Relaxed structures: Pd3Ag2

Biaxial strain was applied to Pd3Ag2 in the (001) plane. Positive strain is tensile. The atoms and the rest of the lattice relaxed, so that the only stress is the imposed one.

Pd3Ag2 (P4/mmm), relaxed in r2SCAN:
{"group": "P4/mmm", "cell": {"a": 2.795, "c": 20.187}, "sites": [["Ag", "2h", 0.5, 0.5, 0.1009], ["Ag", "2h", 0.5, 0.5, 0.3028], ["Pd", "1a", 0, 0, 0], ["Pd", "1d", 0.5, 0.5, 0.5], ["Pd", "2g", 0, 0, 0.2019], ["Pd", "2g", 0, 0, 0.404]]}

Pd3Ag2 (P4/mmm), relaxed in PBEsol:
{"group": "P4/mmm", "cell": {"a": 2.768, "c": 19.989}, "sites": [["Ag", "2h", 0.5, 0.5, 0.1009], ["Ag", "2h", 0.5, 0.5, 0.3026], ["Pd", "1a", 0, 0, 0], ["Pd", "1d", 0.5, 0.5, 0.5], ["Pd", "2g", 0, 0, 0.2018], ["Pd", "2g", 0, 0, 0.404]]}

Pd3Ag2 (P4/mmm), relaxed in HSE06:
{"group": "P4/mmm", "cell": {"a": 2.797, "c": 20.387}, "sites": [["Ag", "2h", 0.5, 0.5, 0.1007], ["Ag", "2h", 0.5, 0.5, 0.3021], ["Pd", "1a", 0, 0, 0], ["Pd", "1d", 0.5, 0.5, 0.5], ["Pd", "2g", 0, 0, 0.2013], ["Pd", "2g", 0, 0, 0.403]]}

Pd3Ag2 (P4/mmm), relaxed in HSEsol:
{"group": "P4/mmm", "cell": {"a": 2.759, "c": 20.127}, "sites": [["Ag", "2h", 0.5, 0.5, 0.1006], ["Ag", "2h", 0.5, 0.5, 0.302], ["Pd", "1a", 0, 0, 0], ["Pd", "1d", 0.5, 0.5, 0.5], ["Pd", "2g", 0, 0, 0.2012], ["Pd", "2g", 0, 0, 0.4028]]}

Pd3Ag2 (P4/mmm), -1% biaxial strain in the (001) plane, relaxed in r2SCAN:
{"group": "P4/mmm", "cell": {"a": 2.767, "c": 20.47}, "sites": [["Ag", "2h", 0.5, 0.5, 0.101], ["Ag", "2h", 0.5, 0.5, 0.3028], ["Pd", "1a", 0, 0, 0], ["Pd", "1d", 0.5, 0.5, 0.5], ["Pd", "2g", 0, 0, 0.2019], ["Pd", "2g", 0, 0, 0.4039]]}

Pd3Ag2 (P4/mmm), -1% biaxial strain in the (001) plane, relaxed in PBEsol:
{"group": "P4/mmm", "cell": {"a": 2.74, "c": 20.267}, "sites": [["Ag", "2h", 0.5, 0.5, 0.1009], ["Ag", "2h", 0.5, 0.5, 0.3026], ["Pd", "1a", 0, 0, 0], ["Pd", "1d", 0.5, 0.5, 0.5], ["Pd", "2g", 0, 0, 0.2018], ["Pd", "2g", 0, 0, 0.4039]]}

Pd3Ag2 (P4/mmm), -1% biaxial strain in the (001) plane, relaxed in HSE06:
{"group": "P4/mmm", "cell": {"a": 2.769, "c": 20.641}, "sites": [["Ag", "2h", 0.5, 0.5, 0.1007], ["Ag", "2h", 0.5, 0.5, 0.3022], ["Pd", "1a", 0, 0, 0], ["Pd", "1d", 0.5, 0.5, 0.5], ["Pd", "2g", 0, 0, 0.2013], ["Pd", "2g", 0, 0, 0.4029]]}

Pd3Ag2 (P4/mmm), -1% biaxial strain in the (001) plane, relaxed in HSEsol:
{"group": "P4/mmm", "cell": {"a": 2.731, "c": 20.38}, "sites": [["Ag", "2h", 0.5, 0.5, 0.1006], ["Ag", "2h", 0.5, 0.5, 0.302], ["Pd", "1a", 0, 0, 0], ["Pd", "1d", 0.5, 0.5, 0.5], ["Pd", "2g", 0, 0, 0.2012], ["Pd", "2g", 0, 0, 0.4027]]}

Pd3Ag2 (P4/mmm), +1% biaxial strain in the (001) plane, relaxed in r2SCAN:
{"group": "P4/mmm", "cell": {"a": 2.823, "c": 19.889}, "sites": [["Ag", "2h", 0.5, 0.5, 0.101], ["Ag", "2h", 0.5, 0.5, 0.3029], ["Pd", "1a", 0, 0, 0], ["Pd", "1d", 0.5, 0.5, 0.5], ["Pd", "2g", 0, 0, 0.2019], ["Pd", "2g", 0, 0, 0.4042]]}

Pd3Ag2 (P4/mmm), +1% biaxial strain in the (001) plane, relaxed in PBEsol:
{"group": "P4/mmm", "cell": {"a": 2.796, "c": 19.7}, "sites": [["Ag", "2h", 0.5, 0.5, 0.1009], ["Ag", "2h", 0.5, 0.5, 0.3027], ["Pd", "1a", 0, 0, 0], ["Pd", "1d", 0.5, 0.5, 0.5], ["Pd", "2g", 0, 0, 0.2019], ["Pd", "2g", 0, 0, 0.4041]]}

Pd3Ag2 (P4/mmm), +1% biaxial strain in the (001) plane, relaxed in HSE06:
{"group": "P4/mmm", "cell": {"a": 2.825, "c": 20.099}, "sites": [["Ag", "2h", 0.5, 0.5, 0.1007], ["Ag", "2h", 0.5, 0.5, 0.3022], ["Pd", "1a", 0, 0, 0], ["Pd", "1d", 0.5, 0.5, 0.5], ["Pd", "2g", 0, 0, 0.2014], ["Pd", "2g", 0, 0, 0.4031]]}

Pd3Ag2 (P4/mmm), +1% biaxial strain in the (001) plane, relaxed in HSEsol:
{"group": "P4/mmm", "cell": {"a": 2.786, "c": 19.844}, "sites": [["Ag", "2h", 0.5, 0.5, 0.1006], ["Ag", "2h", 0.5, 0.5, 0.302], ["Pd", "1a", 0, 0, 0], ["Pd", "1d", 0.5, 0.5, 0.5], ["Pd", "2g", 0, 0, 0.2012], ["Pd", "2g", 0, 0, 0.403]]}

Pd3Ag2 (P4/mmm), +2% biaxial strain in the (001) plane, relaxed in r2SCAN:
{"group": "P4/mmm", "cell": {"a": 2.851, "c": 19.576}, "sites": [["Ag", "2h", 0.5, 0.5, 0.101], ["Ag", "2h", 0.5, 0.5, 0.303], ["Pd", "1a", 0, 0, 0], ["Pd", "1d", 0.5, 0.5, 0.5], ["Pd", "2g", 0, 0, 0.202], ["Pd", "2g", 0, 0, 0.4045]]}

Pd3Ag2 (P4/mmm), +2% biaxial strain in the (001) plane, relaxed in PBEsol:
{"group": "P4/mmm", "cell": {"a": 2.823, "c": 19.405}, "sites": [["Ag", "2h", 0.5, 0.5, 0.101], ["Ag", "2h", 0.5, 0.5, 0.3028], ["Pd", "1a", 0, 0, 0], ["Pd", "1d", 0.5, 0.5, 0.5], ["Pd", "2g", 0, 0, 0.2019], ["Pd", "2g", 0, 0, 0.4044]]}

Pd3Ag2 (P4/mmm), +2% biaxial strain in the (001) plane, relaxed in HSE06:
{"group": "P4/mmm", "cell": {"a": 2.853, "c": 19.823}, "sites": [["Ag", "2h", 0.5, 0.5, 0.1008], ["Ag", "2h", 0.5, 0.5, 0.3024], ["Pd", "1a", 0, 0, 0], ["Pd", "1d", 0.5, 0.5, 0.5], ["Pd", "2g", 0, 0, 0.2015], ["Pd", "2g", 0, 0, 0.4034]]}

Pd3Ag2 (P4/mmm), +2% biaxial strain in the (001) plane, relaxed in HSEsol:
{"group": "P4/mmm", "cell": {"a": 2.814, "c": 19.56}, "sites": [["Ag", "2h", 0.5, 0.5, 0.1007], ["Ag", "2h", 0.5, 0.5, 0.3021], ["Pd", "1a", 0, 0, 0], ["Pd", "1d", 0.5, 0.5, 0.5], ["Pd", "2g", 0, 0, 0.2014], ["Pd", "2g", 0, 0, 0.4032]]}

Pd3Ag2 (P4/mmm), +2% biaxial strain in the (001) plane, other dimensions held, relaxed in r2SCAN:
{"group": "P4/mmm", "cell": {"a": 2.851, "c": 20.186}, "sites": [["Ag", "2h", 0.5, 0.5, 0.1011], ["Ag", "2h", 0.5, 0.5, 0.3033], ["Pd", "1a", 0, 0, 0], ["Pd", "1d", 0.5, 0.5, 0.5], ["Pd", "2g", 0, 0, 0.2022], ["Pd", "2g", 0, 0, 0.4047]]}

Pd3Ag2 (P4/mmm), +2% biaxial strain in the (001) plane, other dimensions held, relaxed in PBEsol:
{"group": "P4/mmm", "cell": {"a": 2.823, "c": 19.989}, "sites": [["Ag", "2h", 0.5, 0.5, 0.1011], ["Ag", "2h", 0.5, 0.5, 0.3031], ["Pd", "1a", 0, 0, 0], ["Pd", "1d", 0.5, 0.5, 0.5], ["Pd", "2g", 0, 0, 0.2021], ["Pd", "2g", 0, 0, 0.4047]]}

Pd3Ag2 (P4/mmm), +2% biaxial strain in the (001) plane, other dimensions held, relaxed in HSE06:
{"group": "P4/mmm", "cell": {"a": 2.853, "c": 20.383}, "sites": [["Ag", "2h", 0.5, 0.5, 0.1008], ["Ag", "2h", 0.5, 0.5, 0.3025], ["Pd", "1a", 0, 0, 0], ["Pd", "1d", 0.5, 0.5, 0.5], ["Pd", "2g", 0, 0, 0.2016], ["Pd", "2g", 0, 0, 0.4035]]}

Pd3Ag2 (P4/mmm), +2% biaxial strain in the (001) plane, other dimensions held, relaxed in HSEsol:
{"group": "P4/mmm", "cell": {"a": 2.814, "c": 20.126}, "sites": [["Ag", "2h", 0.5, 0.5, 0.1008], ["Ag", "2h", 0.5, 0.5, 0.3023], ["Pd", "1a", 0, 0, 0], ["Pd", "1d", 0.5, 0.5, 0.5], ["Pd", "2g", 0, 0, 0.2014], ["Pd", "2g", 0, 0, 0.4033]]}
